Relaxed structures: PbSnSTe

In PbSnSTe, every Pb atom was replaced by Ge, Cd or Hg. Each began in the structure of PbSnSTe, and the atoms and the lattice relaxed within its symmetry.

PbSnSTe (P4/mmm), unstable to distortion according to a learned potential, relaxed in PBE (Quantum ESPRESSO):
{"group": "P4/mmm", "cell": {"a": 4.4, "c": 6.286}, "sites": [["Pb", "1a", 0, 0, 0], ["S", "1c", 0.5, 0.5, 0], ["Sn", "1d", 0.5, 0.5, 0.5], ["Te", "1b", 0, 0, 0.5]]}

GeSnSTe (P4/mmm), unstable to distortion according to a learned potential, relaxed in PBE (Quantum ESPRESSO):
{"group": "P4/mmm", "cell": {"a": 4.281, "c": 5.893}, "sites": [["Ge", "1a", 0, 0, 0], ["S", "1c", 0.5, 0.5, 0], ["Sn", "1d", 0.5, 0.5, 0.5], ["Te", "1b", 0, 0, 0.5]]}

CdSnSTe (P4/mmm), unstable to distortion according to a learned potential, relaxed in PBE (Quantum ESPRESSO):
{"group": "P4/mmm", "cell": {"a": 4.329, "c": 5.797}, "sites": [["Cd", "1a", 0, 0, 0], ["S", "1c", 0.5, 0.5, 0], ["Sn", "1d", 0.5, 0.5, 0.5], ["Te", "1b", 0, 0, 0.5]]}

CdSnSTe (P4/mmm), unstable to distortion according to a learned potential, relaxed in LDA (VASP):
{"group": "P4/mmm", "cell": {"a": 4.21, "c": 5.648}, "sites": [["Cd", "1a", 0, 0, 0], ["S", "1c", 0.5, 0.5, 0], ["Sn", "1d", 0.5, 0.5, 0.5], ["Te", "1b", 0, 0, 0.5]]}

HgSnSTe (P4/mmm), unstable to distortion according to a learned potential, relaxed in PBE (Quantum ESPRESSO):
{"group": "P4/mmm", "cell": {"a": 4.376, "c": 5.743}, "sites": [["Hg", "1a", 0, 0, 0], ["S", "1c", 0.5, 0.5, 0], ["Sn", "1d", 0.5, 0.5, 0.5], ["Te", "1b", 0, 0, 0.5]]}

HgSnSTe (P4/mmm), unstable to distortion according to a learned potential, relaxed in LDA (VASP):
{"group": "P4/mmm", "cell": {"a": 4.237, "c": 5.623}, "sites": [["Hg", "1a", 0, 0, 0], ["S", "1c", 0.5, 0.5, 0], ["Sn", "1d", 0.5, 0.5, 0.5], ["Te", "1b", 0, 0, 0.5]]}

CdSnSTe (P4/mmm), held on the lattice of PbSnSTe, relaxed in r2SCAN (VASP):
{"group": "P4/mmm", "cell": {"a": 4.374, "c": 6.246}, "sites": [["Cd", "1a", 0, 0, 0], ["S", "1c", 0.5, 0.5, 0], ["Sn", "1d", 0.5, 0.5, 0.5], ["Te", "1b", 0, 0, 0.5]]}

CdSnSTe (P4/mmm), held on the lattice of PbSnSTe, relaxed in PBE (Quantum ESPRESSO):
{"group": "P4/mmm", "cell": {"a": 4.402, "c": 6.284}, "sites": [["Cd", "1a", 0, 0, 0], ["S", "1c", 0.5, 0.5, 0], ["Sn", "1d", 0.5, 0.5, 0.5], ["Te", "1b", 0, 0, 0.5]]}

CdSnSTe (P4/mmm), held on the lattice of PbSnSTe, relaxed in LDA (VASP):
{"group": "P4/mmm", "cell": {"a": 4.286, "c": 6.118}, "sites": [["Cd", "1a", 0, 0, 0], ["S", "1c", 0.5, 0.5, 0], ["Sn", "1d", 0.5, 0.5, 0.5], ["Te", "1b", 0, 0, 0.5]]}
